Computed properties of Ba2SiSSe3 (P21/m)

The starting structure is a calculated one, made by putting other elements into a structure from the Materials Project or the Crystallography Open Database and relaxing it with the learned potential PET-OMat.

HSE06: hybrid DFT (our DFT code), gave the structure
SevenNet-l3i5: machine-learned potential, relaxed for itself
PBEsol: plane-wave DFT (our DFT code), relaxed for itself

Computing times, on virtual CPUs of a shared Intel Xeon server
Method | k-points | One run
HSE06 (our DFT code) | 4×4×3 | 3.3 min on 4 CPUs
PBEsol (our DFT code) | 4×4×3 | 2.5 min on 1 CPU
r2SCAN (our DFT code) | 4×4×3 | 3.3 min on 1 CPU
r2SCAN+D4 (our DFT code) | 4×4×3 | 1.7 min on 1 CPU
HLE17 (VASP) | 4×4×3 | not given
HSE03 (our DFT code) | 2×2×2 | 2.6 min on 1 CPU
SevenNet-l3i5 | n/a | under 1 s on 1 CPU
One run is the wall time to compute the 14-atom cell from scratch, at fixed geometry with those k-points, plus any analysis of its bands, orbitals and charges, which differs between methods. Semilocal runs correct the energies, forces and stresses of HSE03 (our DFT code) for a coarse k-mesh, and a single run's time leaves them out.

The formation energy's elemental references include the S8 molecule.

data_Ba2SiSSe3
_symmetry_space_group_name_H-M 'P21/m'
_symmetry_Int_Tables_number 11
_cell_length_a 6.973
_cell_length_b 7.051
_cell_length_c 9.136
_cell_angle_alpha 90
_cell_angle_beta 108.5
_cell_angle_gamma 90
loop_
_atom_site_label
_atom_site_fract_x
_atom_site_fract_y
_atom_site_fract_z
Si1 0.2919 0.75 0.2044
S1 0.8638 0.25 0.0351
Se1 0.0948 0.75 0.362
Se2 0.5027 0.0026 0.2678
Ba1 0.2186 0.25 0.4266
Ba2 0.2776 0.25 0.9549

Si has 1 S at 2.11 and 3 Se at 2.26 to 2.28 Å.

Formation energy (eV/atom): HSE06 gives −1.672, SevenNet-l3i5 gives −1.505, PBEsol gives −1.520
Bulk modulus (GPa): SevenNet-l3i5 gives 17, PBEsol gives 28
Shear modulus (GPa): SevenNet-l3i5 gives 7, PBEsol gives 12

At 0 K, PBEsol finds no imaginary vibration at the zone centre.